IrRh3Pt12 (Imm2)

IrRh3Pt12 was modelled from IrAl3 (P63/mmc) by replacing 75% of the Ir by Rh in an ordered pattern, then replacing Al by Pt.

The geometry is from r2SCAN (VASP, 450 eV cutoff) under symmetry constraints. Values from PBEsol (VASP) follow a separate relaxation.

Computing times, on virtual CPUs of a shared Intel Xeon server
Method | k-points | One run
r2SCAN (VASP) | 7×7×7 | not given
r2SCAN (GPAW) | 7×7×7 | 49 min on 8 CPUs
PBEsol (VASP) | 7×7×7 | not given
SCAN+rVV10 (VASP) | 7×7×7 | not given
One run is the wall time to compute the 16-atom cell from scratch, at fixed geometry with those k-points, plus any analysis of its bands, orbitals and charges, which differs between methods.

A machine-learned potential finds that this structure, once disturbed, distorts and gains at least 173 meV per atom. The density of states is a broadened average over interpolated bands, and can be 20% or more from the value at the Fermi level itself.

The crystal is orthorhombic (Imm2). Its primitive cell in extended XYZ format, in Å:
16
Lattice="-2.163 3.7464 0 -6.4835 -3.7433 0 4.3233 -0.0016 7.9845" pbc="T T T"
Pt 0.001 0.001 1.963
Pt -4.322 0.002 2.029
Pt 0.002 0.001 5.988
Pt -4.326 0 5.988
Pt -0.008 2.493 4.641
Pt -2.157 -1.246 4.63
Pt -4.314 -2.491 3.349
Pt -2.17 1.245 3.342
Pt -4.33 -2.5 0.65
Pt -2.154 1.254 0.643
Pt -0.008 2.493 7.336
Pt -2.157 -1.246 7.347
Rh -6.483 -1.245 2.019
Rh -2.16 -1.247 1.973
Rh 2.16 1.247 5.988
Ir -2.163 1.249 5.988

Method | Formation energy (eV/atom) | Volume per atom (Å³) | Density of states within 0.4 eV of E_F (states/eV per atom)
r2SCAN | 0.269 | 16.16 | 1.53
PBEsol | 0.308 | 15.83 | 1.57

It has no band gap in r2SCAN, and the states at the Fermi level are mainly Pt d and Rh d. The machine-learned potential SevenNet-0 has no result, as it relaxes the crystal to another structure.

In r2SCAN it is unstable against its elements.